Relaxed structures: WMo

One point defect at a time was put into strained WMo: Mo vacancy; W vacancy; N interstitial. The perfect cell has 36 atoms. Its lattice was held, and the atoms relaxed.

WMo (Cmme), under -1.6% of biaxial strain in the (001) plane ({110} on the underlying cubic axes), relaxed in PBEsol:
{"group": "Cmme", "cell": {"a": 3.089, "b": 4.374, "c": 9.007}, "sites": [["Mo", "4g", 0, 0.25, 0.6243], ["W", "4g", 0, 0.25, 0.1258]]}

A neutral Mo vacancy in WMo (Cmme), under -1.6% of biaxial strain in the (001) plane ({110} on the underlying cubic axes), 36-atom cell, relaxed in PBEsol:
{"group": "Cmm2", "cell": {"a": 9.267, "b": 13.122, "c": 9.007}, "sites": [["Mo", "2b", 0, 0.5, 0.6234], ["Mo", "4d", 0.1649, 0, 0.6226], ["Mo", "4d", 0.1695, 0.5, 0.3757], ["Mo", "4e", 0, 0.1659, 0.6221], ["Mo", "4e", 0, 0.3327, 0.3757], ["Mo", "8f", 0.166, 0.1665, 0.3759], ["Mo", "8f", 0.1671, 0.334, 0.6238], ["W", "2a", 0, 0, 0.8741], ["W", "2b", 0, 0.5, 0.1266], ["W", "4d", 0.1645, 0, 0.1279], ["W", "4d", 0.1677, 0.5, 0.8739], ["W", "4e", 0, 0.1662, 0.1276], ["W", "4e", 0, 0.3331, 0.8742], ["W", "8f", 0.1665, 0.1669, 0.8743], ["W", "8f", 0.1673, 0.334, 0.1262]]}

A neutral W vacancy in WMo (Cmme), under -1.6% of biaxial strain in the (001) plane ({110} on the underlying cubic axes), 36-atom cell, relaxed in PBEsol:
{"group": "Cmm2", "cell": {"a": 9.267, "b": 13.122, "c": 9.007}, "sites": [["Mo", "2a", 0, 0, 0.6243], ["Mo", "2b", 0, 0.5, 0.3751], ["Mo", "4d", 0.1645, 0, 0.3735], ["Mo", "4d", 0.1682, 0.5, 0.6239], ["Mo", "4e", 0, 0.166, 0.3734], ["Mo", "4e", 0, 0.333, 0.6242], ["Mo", "8f", 0.1664, 0.1671, 0.6244], ["Mo", "8f", 0.1673, 0.3342, 0.3753], ["W", "2b", 0, 0.5, 0.8747], ["W", "4d", 0.1642, 0, 0.8769], ["W", "4d", 0.1689, 0.5, 0.1257], ["W", "4e", 0, 0.1663, 0.8763], ["W", "4e", 0, 0.3324, 0.1258], ["W", "8f", 0.1656, 0.1659, 0.1259], ["W", "8f", 0.1673, 0.3342, 0.8745]]}

A neutral N interstitial in WMo (Cmme), under -1.6% of biaxial strain in the (001) plane ({110} on the underlying cubic axes), 36-atom cell, relaxed in PBEsol:
37
Lattice="-8.0323 -0.0001 0 2.6863 -7.5698 0 0 0 9.0071" pbc="T T T"
W -0.144 -5.571 0.911
W -6.236 -3.158 1.147
W -4.456 -0.637 1.147
W -5.377 -5.692 1.181
W -2.706 -5.68 1.153
W -3.563 -3.157 1.16
W -0.898 -3.12 1.153
W -7.111 -0.651 1.183
W -1.78 -0.599 1.181
N 0.937 -6.335 2.307
Mo -3.483 -6.965 3.424
Mo -0.812 -6.952 3.388
Mo 0.934 -4.479 3.388
Mo -4.416 -4.437 3.43
Mo -1.767 -4.425 3.395
Mo 0.053 -1.958 3.424
Mo -5.313 -1.92 3.416
Mo -2.642 -1.924 3.43
Mo 2.016 -7.097 3.684
Mo -2.632 -5.7 5.645
Mo -6.209 -3.172 5.644
Mo -3.544 -3.17 5.644
Mo -0.854 -3.183 5.645
Mo -4.433 -0.658 5.644
Mo -5.296 -5.689 5.692
Mo 0.043 -5.703 5.655
Mo -7.059 -0.687 5.725
Mo -1.756 -0.676 5.692
W -1.794 -4.406 7.842
W -3.555 -6.95 7.912
W -0.892 -6.964 7.859
W 1.803 -6.946 7.903
W -4.439 -4.424 7.912
W 0.919 -4.4 7.859
W -5.327 -1.91 7.918
W -2.662 -1.907 7.912
W 0.015 -1.895 7.912
